Relaxed structures: Y5BSe4

In Y5BSe4, one Y atom in 15 (next to 2 B and 4 Se) was replaced by Sc or In. All runs used one cell of 30 atoms, in which the atoms and the lattice relaxed.

Y5BSe4 (I4/m), relaxed in HSE06:
{"group": "I4/m", "cell": {"a": 9.013, "c": 5.673}, "sites": [["B", "2b", 0, 0, 0.5], ["Se", "8h", 0.093, 0.6951, 0], ["Y", "2a", 0, 0, 0], ["Y", "8h", 0.0919, 0.7302, 0.5]]}

Y5BSe4 (I4/m), relaxed in HSE12s:
{"group": "I4/m", "cell": {"a": 9.012, "c": 5.673}, "sites": [["B", "2b", 0, 0, 0.5], ["Se", "8h", 0.093, 0.3048, 0], ["Y", "2a", 0, 0, 0], ["Y", "8h", 0.0919, 0.2701, 0.5]]}

Sc substituting for Y (next to 2 B and 4 Se) in Y5BSe4 (I4/m), 1 in 15, relaxed in r2SCAN:
{"group": "I4/m", "cell": {"a": 9.005, "c": 17.039}, "sites": [["B", "2b", 0, 0, 0.5], ["B", "4e", 0, 0, 0.1652], ["Sc", "2a", 0, 0, 0], ["Se", "8h", 0.0924, 0.296, 0], ["Se", "16i", 0.0927, 0.305, 0.3332], ["Y", "4e", 0, 0, 0.3327], ["Y", "8h", 0.0883, 0.2717, 0.5], ["Y", "16i", 0.0921, 0.2694, 0.1658]]}

Sc substituting for Y (next to 2 B and 4 Se) in Y5BSe4 (I4/m), 1 in 15, relaxed in PBEsol:
{"group": "I4/m", "cell": {"a": 8.88, "c": 16.825}, "sites": [["B", "2b", 0, 0, 0.5], ["B", "4e", 0, 0, 0.1647], ["Sc", "2a", 0, 0, 0], ["Se", "8h", 0.0915, 0.2957, 0], ["Se", "16i", 0.0916, 0.3055, 0.3332], ["Y", "4e", 0, 0, 0.3327], ["Y", "8h", 0.0892, 0.2743, 0.5], ["Y", "16i", 0.0937, 0.2718, 0.1659]]}

Sc substituting for Y (next to 2 B and 4 Se) in Y5BSe4 (I4/m), 1 in 15, relaxed in HSE06:
{"group": "I4/m", "cell": {"a": 8.978, "c": 16.97}, "sites": [["B", "2b", 0, 0, 0.5], ["B", "4e", 0, 0, 0.1643], ["Sc", "2a", 0, 0, 0], ["Se", "8h", 0.0919, 0.2963, 0], ["Se", "16i", 0.0923, 0.3053, 0.3331], ["Y", "4e", 0, 0, 0.3328], ["Y", "8h", 0.0885, 0.2716, 0.5], ["Y", "16i", 0.0924, 0.2694, 0.1658]]}

Sc substituting for Y (next to 2 B and 4 Se) in Y5BSe4 (I4/m), 1 in 15, relaxed in HSE12s:
{"group": "I4/m", "cell": {"a": 8.977, "c": 16.969}, "sites": [["B", "2b", 0, 0, 0.5], ["B", "4e", 0, 0, 0.1641], ["Sc", "2a", 0, 0, 0], ["Se", "8h", 0.0919, 0.2962, 0], ["Se", "16i", 0.0923, 0.3052, 0.3332], ["Y", "4e", 0, 0, 0.3329], ["Y", "8h", 0.0886, 0.2719, 0.5], ["Y", "16i", 0.0924, 0.2697, 0.1658]]}

In substituting for Y (next to 2 B and 4 Se) in Y5BSe4 (I4/m), 1 in 15, relaxed in r2SCAN:
{"group": "I4/m", "cell": {"a": 9.099, "c": 16.959}, "sites": [["B", "2b", 0, 0, 0.5], ["B", "4e", 0, 0, 0.1611], ["In", "2a", 0, 0, 0], ["Se", "8h", 0.0937, 0.3167, 0], ["Se", "16i", 0.0951, 0.3029, 0.3324], ["Y", "4e", 0, 0, 0.3375], ["Y", "8h", 0.0986, 0.2662, 0.5], ["Y", "16i", 0.0909, 0.2711, 0.165]]}

In substituting for Y (next to 2 B and 4 Se) in Y5BSe4 (I4/m), 1 in 15, relaxed in PBEsol:
{"group": "I4/m", "cell": {"a": 8.972, "c": 16.747}, "sites": [["B", "2b", 0, 0, 0.5], ["B", "4e", 0, 0, 0.1626], ["In", "2a", 0, 0, 0], ["Se", "8h", 0.0918, 0.3167, 0], ["Se", "16i", 0.0936, 0.3038, 0.3327], ["Y", "4e", 0, 0, 0.3348], ["Y", "8h", 0.1002, 0.2677, 0.5], ["Y", "16i", 0.0928, 0.2736, 0.1653]]}

In substituting for Y (next to 2 B and 4 Se) in Y5BSe4 (I4/m), 1 in 15, relaxed in HSE06:
{"group": "I4/m", "cell": {"a": 9.08, "c": 16.871}, "sites": [["B", "2b", 0, 0, 0.5], ["B", "4e", 0, 0, 0.1571], ["In", "2a", 0, 0, 0], ["Se", "8h", 0.0931, 0.3189, 0], ["Se", "16i", 0.0948, 0.303, 0.3321], ["Y", "4e", 0, 0, 0.338], ["Y", "8h", 0.0994, 0.2653, 0.5], ["Y", "16i", 0.0911, 0.2713, 0.1643]]}

In substituting for Y (next to 2 B and 4 Se) in Y5BSe4 (I4/m), 1 in 15, relaxed in HSE12s:
{"group": "I4/m", "cell": {"a": 9.078, "c": 16.873}, "sites": [["B", "2b", 0, 0, 0.5], ["B", "4e", 0, 0, 0.1576], ["In", "2a", 0, 0, 0], ["Se", "8h", 0.0932, 0.3184, 0], ["Se", "16i", 0.0948, 0.3029, 0.3321], ["Y", "4e", 0, 0, 0.3377], ["Y", "8h", 0.0993, 0.2658, 0.5], ["Y", "16i", 0.0911, 0.2716, 0.1644]]}
